Relaxed structures: Sr2RuTaO6

Biaxial strain was applied to Sr2RuTaO6 in the (001) plane. Positive strain is tensile. The atoms and the rest of the lattice relaxed, so that the only stress is the imposed one.

Sr2RuTaO6 (P4/mmm), -0.8% biaxial strain in the (001) plane, spin-polarized, relaxed in r2SCAN (VASP):
{"group": "P4/mmm", "cell": {"a": 3.972, "c": 8.009}, "sites": [["O", "2e", 0, 0.5, 0.5], ["O", "2f", 0, 0.5, 0], ["O", "2g", 0, 0, 0.2563], ["Ru", "1a", 0, 0, 0], ["Sr", "2h", 0.5, 0.5, 0.2216], ["Ta", "1b", 0, 0, 0.5]]}

Sr2RuTaO6 (P4/mmm), -0.8% biaxial strain in the (001) plane, spin-polarized, relaxed in PBEsol (VASP):
{"group": "P4/mmm", "cell": {"a": 3.953, "c": 7.95}, "sites": [["O", "2e", 0, 0.5, 0.5], ["O", "2f", 0, 0.5, 0], ["O", "2g", 0, 0, 0.2544], ["Ru", "1a", 0, 0, 0], ["Sr", "2h", 0.5, 0.5, 0.222], ["Ta", "1b", 0, 0, 0.5]]}

Sr2RuTaO6 (P4/mmm), +0.8% biaxial strain in the (001) plane, spin-polarized, relaxed in r2SCAN (VASP):
{"group": "P4/mmm", "cell": {"a": 4.036, "c": 7.954}, "sites": [["O", "2e", 0, 0.5, 0.5], ["O", "2f", 0, 0.5, 0], ["O", "2g", 0, 0, 0.2564], ["Ru", "1a", 0, 0, 0], ["Sr", "2h", 0.5, 0.5, 0.2218], ["Ta", "1b", 0, 0, 0.5]]}

Sr2RuTaO6 (P4/mmm), +0.8% biaxial strain in the (001) plane, spin-polarized, relaxed in PBEsol (VASP):
{"group": "P4/mmm", "cell": {"a": 4.016, "c": 7.898}, "sites": [["O", "2e", 0, 0.5, 0.5], ["O", "2f", 0, 0.5, 0], ["O", "2g", 0, 0, 0.2545], ["Ru", "1a", 0, 0, 0], ["Sr", "2h", 0.5, 0.5, 0.2222], ["Ta", "1b", 0, 0, 0.5]]}

Sr2RuTaO6 (P4/mmm), +1.6% biaxial strain in the (001) plane, spin-polarized, relaxed in r2SCAN (VASP):
{"group": "P4/mmm", "cell": {"a": 4.068, "c": 7.928}, "sites": [["O", "2e", 0, 0.5, 0.5], ["O", "2f", 0, 0.5, 0], ["O", "2g", 0, 0, 0.2564], ["Ru", "1a", 0, 0, 0], ["Sr", "2h", 0.5, 0.5, 0.2219], ["Ta", "1b", 0, 0, 0.5]]}

Sr2RuTaO6 (P4/mmm), +1.6% biaxial strain in the (001) plane, spin-polarized, relaxed in PBEsol (VASP):
{"group": "P4/mmm", "cell": {"a": 4.048, "c": 7.874}, "sites": [["O", "2e", 0, 0.5, 0.5], ["O", "2f", 0, 0.5, 0], ["O", "2g", 0, 0, 0.2545], ["Ru", "1a", 0, 0, 0], ["Sr", "2h", 0.5, 0.5, 0.2223], ["Ta", "1b", 0, 0, 0.5]]}

Sr2RuTaO6 (P4/mmm), +1.6% biaxial strain in the (001) plane, other dimensions held, spin-polarized, relaxed in r2SCAN (VASP):
{"group": "P4/mmm", "cell": {"a": 4.068, "c": 7.982}, "sites": [["O", "2e", 0, 0.5, 0.5], ["O", "2f", 0, 0.5, 0], ["O", "2g", 0, 0, 0.2569], ["Ru", "1a", 0, 0, 0], ["Sr", "2h", 0.5, 0.5, 0.2212], ["Ta", "1b", 0, 0, 0.5]]}

Sr2RuTaO6 (P4/mmm), +1.6% biaxial strain in the (001) plane, other dimensions held, spin-polarized, relaxed in PBEsol (VASP):
{"group": "P4/mmm", "cell": {"a": 4.048, "c": 7.923}, "sites": [["O", "2e", 0, 0.5, 0.5], ["O", "2f", 0, 0.5, 0], ["O", "2g", 0, 0, 0.2548], ["Ru", "1a", 0, 0, 0], ["Sr", "2h", 0.5, 0.5, 0.2216], ["Ta", "1b", 0, 0, 0.5]]}
